Relaxed structures: Sc3PdO

In Sc3PdO, one O atom in 6 was replaced by N or S. All runs used one cell of 30 atoms, in which the atoms and the lattice relaxed.

Sc3PdO (Cmcm), relaxed in r2SCAN+rVV10:
{"group": "Cmcm", "cell": {"a": 3.327, "b": 11.525, "c": 8.542}, "sites": [["O", "4a", 0, 0, 0], ["Pd", "4c", 0, 0.2522, 0.75], ["Sc", "4c", 0, 0.0527, 0.25], ["Sc", "8f", 0, 0.3721, 0.0595]]}

Sc3PdO (Cmcm), relaxed in HSEsol:
{"group": "Cmcm", "cell": {"a": 3.307, "b": 11.578, "c": 8.426}, "sites": [["O", "4a", 0, 0, 0], ["Pd", "4c", 0, 0.2512, 0.75], ["Sc", "4c", 0, 0.0509, 0.25], ["Sc", "8f", 0, 0.3725, 0.0596]]}

Sc3PdO (Cmcm), relaxed in HSE06:
{"group": "Cmcm", "cell": {"a": 3.342, "b": 11.72, "c": 8.482}, "sites": [["O", "4a", 0, 0, 0], ["Pd", "4c", 0, 0.2521, 0.75], ["Sc", "4c", 0, 0.05, 0.25], ["Sc", "8f", 0, 0.372, 0.0602]]}

N substituting for O in Sc3PdO (Cmcm), 1 in 6, relaxed in r2SCAN:
{"group": "C2/m", "cell": {"a": 11.615, "b": 10.02, "c": 8.534, "beta": 90.16}, "sites": [["N", "2a", 0, 0, 0], ["O", "2c", 0, 0, 0.5], ["O", "4g", 0, 0.3331, 0], ["O", "4h", 0, 0.3335, 0.5], ["Pd", "4i", 0.2464, 0.5, 0.7465], ["Pd", "8j", 0.2486, 0.1678, 0.748], ["Sc", "4i", 0.0518, 0, 0.7522], ["Sc", "4i", 0.1274, 0.5, 0.061], ["Sc", "4i", 0.1275, 0.5, 0.4408], ["Sc", "8j", 0.052, 0.334, 0.7507], ["Sc", "8j", 0.1268, 0.163, 0.0591], ["Sc", "8j", 0.1274, 0.1665, 0.4423]]}

N substituting for O in Sc3PdO (Cmcm), 1 in 6, relaxed in PBEsol:
{"group": "C2/m", "cell": {"a": 11.514, "b": 9.92, "c": 8.458, "beta": 90.09}, "sites": [["N", "2a", 0, 0, 0], ["O", "2c", 0, 0, 0.5], ["O", "4g", 0, 0.333, 0], ["O", "4h", 0, 0.3334, 0.5], ["Pd", "4i", 0.2472, 0.5, 0.7473], ["Pd", "8j", 0.2494, 0.1677, 0.7483], ["Sc", "4i", 0.0512, 0, 0.7519], ["Sc", "4i", 0.1276, 0.5, 0.0582], ["Sc", "4i", 0.1277, 0.5, 0.4431], ["Sc", "8j", 0.0512, 0.3339, 0.7505], ["Sc", "8j", 0.127, 0.1632, 0.0564], ["Sc", "8j", 0.1276, 0.1664, 0.4446]]}

N substituting for O in Sc3PdO (Cmcm), 1 in 6, relaxed in r2SCAN+rVV10:
{"group": "C2/m", "cell": {"a": 11.57, "b": 9.985, "c": 8.517, "beta": 90.16}, "sites": [["N", "2a", 0, 0, 0], ["O", "2c", 0, 0, 0.5], ["O", "4g", 0, 0.3331, 0], ["O", "4h", 0, 0.3336, 0.5], ["Pd", "4i", 0.2462, 0.5, 0.7465], ["Pd", "8j", 0.2484, 0.1678, 0.7481], ["Sc", "4i", 0.0519, 0, 0.7521], ["Sc", "4i", 0.1275, 0.5, 0.0607], ["Sc", "4i", 0.1277, 0.5, 0.4411], ["Sc", "8j", 0.052, 0.334, 0.7507], ["Sc", "8j", 0.127, 0.1632, 0.0588], ["Sc", "8j", 0.1275, 0.1665, 0.4426]]}

N substituting for O in Sc3PdO (Cmcm), 1 in 6, relaxed in HSEsol:
{"group": "C2/m", "cell": {"a": 11.605, "b": 9.929, "c": 8.416, "beta": 90.17}, "sites": [["N", "2a", 0, 0, 0], ["O", "2c", 0, 0, 0.5], ["O", "4g", 0, 0.333, 0], ["O", "4h", 0, 0.3339, 0.5], ["Pd", "4i", 0.247, 0.5, 0.7459], ["Pd", "8j", 0.2494, 0.1677, 0.7483], ["Sc", "4i", 0.0498, 0, 0.7519], ["Sc", "4i", 0.1271, 0.5, 0.0607], ["Sc", "4i", 0.1276, 0.5, 0.4411], ["Sc", "8j", 0.0505, 0.3342, 0.7507], ["Sc", "8j", 0.1268, 0.163, 0.0587], ["Sc", "8j", 0.1273, 0.1667, 0.4429]]}

N substituting for O in Sc3PdO (Cmcm), 1 in 6, relaxed in HSE06:
{"group": "C2/m", "cell": {"a": 11.738, "b": 10.028, "c": 8.479, "beta": 90.15}, "sites": [["N", "2a", 0, 0, 0], ["O", "2c", 0, 0, 0.5], ["O", "4g", 0, 0.3333, 0], ["O", "4h", 0, 0.334, 0.5], ["Pd", "4i", 0.2463, 0.5, 0.7459], ["Pd", "8j", 0.2486, 0.1679, 0.7485], ["Sc", "4i", 0.0493, 0, 0.752], ["Sc", "4i", 0.1275, 0.5, 0.0614], ["Sc", "4i", 0.1281, 0.5, 0.44], ["Sc", "8j", 0.0499, 0.3342, 0.7507], ["Sc", "8j", 0.1268, 0.1626, 0.0593], ["Sc", "8j", 0.1275, 0.1667, 0.4419]]}

S substituting for O in Sc3PdO (Cmcm), 1 in 6, relaxed in r2SCAN:
{"group": "C2/m", "cell": {"a": 11.538, "b": 10.116, "c": 8.797, "beta": 90.83}, "sites": [["O", "2c", 0, 0, 0.5], ["O", "4g", 0, 0.3366, 0], ["O", "4h", 0, 0.3349, 0.5], ["Pd", "4i", 0.2458, 0.5, 0.7428], ["Pd", "8j", 0.2491, 0.1641, 0.7385], ["S", "2a", 0, 0, 0], ["Sc", "4i", 0.0594, 0, 0.7333], ["Sc", "4i", 0.126, 0.5, 0.4432], ["Sc", "4i", 0.1284, 0.5, 0.0646], ["Sc", "8j", 0.0562, 0.3324, 0.7517], ["Sc", "8j", 0.1278, 0.1702, 0.4414], ["Sc", "8j", 0.1362, 0.18, 0.0701]]}

S substituting for O in Sc3PdO (Cmcm), 1 in 6, relaxed in PBEsol:
{"group": "C2/m", "cell": {"a": 11.451, "b": 10.036, "c": 8.677, "beta": 90.71}, "sites": [["O", "2c", 0, 0, 0.5], ["O", "4g", 0, 0.3363, 0], ["O", "4h", 0, 0.3341, 0.5], ["Pd", "4i", 0.2477, 0.5, 0.744], ["Pd", "8j", 0.25, 0.1641, 0.7396], ["S", "2a", 0, 0, 0], ["Sc", "4i", 0.0589, 0, 0.733], ["Sc", "4i", 0.1265, 0.5, 0.4462], ["Sc", "4i", 0.1287, 0.5, 0.0611], ["Sc", "8j", 0.0545, 0.333, 0.7512], ["Sc", "8j", 0.1281, 0.1699, 0.4429], ["Sc", "8j", 0.136, 0.18, 0.0661]]}

S substituting for O in Sc3PdO (Cmcm), 1 in 6, relaxed in r2SCAN+rVV10:
{"group": "C2/m", "cell": {"a": 11.496, "b": 10.085, "c": 8.772, "beta": 90.82}, "sites": [["O", "2c", 0, 0, 0.5], ["O", "4g", 0, 0.3365, 0], ["O", "4h", 0, 0.3348, 0.5], ["Pd", "4i", 0.2458, 0.5, 0.743], ["Pd", "8j", 0.2489, 0.1641, 0.7385], ["S", "2a", 0, 0, 0], ["Sc", "4i", 0.0595, 0, 0.7335], ["Sc", "4i", 0.1262, 0.5, 0.4436], ["Sc", "4i", 0.1287, 0.5, 0.0641], ["Sc", "8j", 0.0561, 0.3324, 0.7517], ["Sc", "8j", 0.128, 0.17, 0.4416], ["Sc", "8j", 0.1364, 0.1801, 0.0696]]}

S substituting for O in Sc3PdO (Cmcm), 1 in 6, relaxed in HSEsol:
{"group": "C2/m", "cell": {"a": 11.414, "b": 9.982, "c": 8.788, "beta": 90.83}, "sites": [["O", "2c", 0, 0, 0.5], ["O", "4g", 0, 0.3367, 0], ["O", "4h", 0, 0.3354, 0.5], ["Pd", "4i", 0.2439, 0.5, 0.7429], ["Pd", "8j", 0.2492, 0.1638, 0.7394], ["S", "2a", 0, 0, 0], ["Sc", "4i", 0.0595, 0, 0.7339], ["Sc", "4i", 0.1259, 0.5, 0.442], ["Sc", "4i", 0.1286, 0.5, 0.066], ["Sc", "8j", 0.0575, 0.3305, 0.7523], ["Sc", "8j", 0.1278, 0.1701, 0.4412], ["Sc", "8j", 0.1369, 0.1794, 0.0718]]}

S substituting for O in Sc3PdO (Cmcm), 1 in 6, relaxed in HSE06:
{"group": "C2/m", "cell": {"a": 11.504, "b": 10.076, "c": 8.897, "beta": 90.79}, "sites": [["O", "2c", 0, 0, 0.5], ["O", "4g", 0, 0.3369, 0], ["O", "4h", 0, 0.3358, 0.5], ["Pd", "4i", 0.2429, 0.5, 0.7431], ["Pd", "8j", 0.2489, 0.1638, 0.7398], ["S", "2a", 0, 0, 0], ["Sc", "4i", 0.0597, 0, 0.734], ["Sc", "4i", 0.126, 0.5, 0.4409], ["Sc", "4i", 0.1287, 0.5, 0.0667], ["Sc", "8j", 0.0584, 0.3302, 0.7523], ["Sc", "8j", 0.128, 0.1703, 0.4404], ["Sc", "8j", 0.137, 0.1794, 0.0726]]}
